Computed properties of Sr3VMnO8 (R3m)

The starting structure is that of Ba3Cr2O8 (R-3m), with Cr replaced by equal parts of V and Mn and Ba replaced by Sr in one ordered arrangement.

Method
VASP relaxed the cell in PBEsol, with PBE PAW potentials (O, V_sv, Mn_pv, Sr_sv), a 520 eV cutoff, Gaussian smearing of 0.02 eV. That geometry also served for the hybrid HSE06 (VASP) and PBEsol+U (Quantum ESPRESSO; U = 4 eV on Mn 3d and 2.75 eV on V 3d with atomic projectors).

Computing times, on virtual CPUs of a shared server
Method | k-points | One run
PBEsol (VASP) | 6×6×6 | not given
PBEsol+U (Quantum ESPRESSO) | 6×6×6 | 3.8 min on 6 CPUs
TPSS (VASP) | 6×6×6 | not given
HSE06 (VASP) | 3×3×3 | not given
One run is the wall time to compute the 13-atom cell from scratch, at fixed geometry with those k-points, plus any analysis of its bands, orbitals and charges, which differs between methods.

The HSE06 k-mesh misses a band edge, which was reached by a step of 0.16 eV along the PBEsol bands. The formation energy's elemental references include antiferromagnetic fcc Mn. The spins were started parallel, and another order may lie lower.

Properties
Property | PBEsol | HSE06 | PBEsol+U
Band gap (eV) | 1.08 | 3.44 | 1.39
Formation energy (eV/atom) | −2.672 | n/a | n/a
Spin moment per atom (μB) | 0.15 | 0.15 | 0.15
Volume per atom (Å³) | 13.68 | n/a | n/a

In PBEsol the valence edge is mainly Mn d and O p; the conduction edge is mainly Mn d and O p.

Stability
At 0 K, the machine-learned potential PET-OMat-S finds it unstable, with imaginary vibration at the zone centre (down to 80i cm⁻¹).

Structure
The crystal is trigonal (R3m). Its primitive cell in POSCAR format:
Sr3VMnO8
1.0
-5.5354 0 0
2.7677 -4.7938 0
2.7677 1.5979 6.7042
O V Mn Sr
8 1 1 3
Direct
0.646 0.323 0.969
0.3556 0.6778 0.0335
0.4655 0.7328 0.694
0.9612 0.7328 0.694
0.9612 0.2285 0.694
0.0365 0.269 0.3055
0.538 0.269 0.3055
0.0365 0.7675 0.3055
0.1871 0.5936 0.7807
0.8123 0.4062 0.2185
0.4066 0.2033 0.6099
0.5936 0.7968 0.3903
0.9998 0.9999 0.9997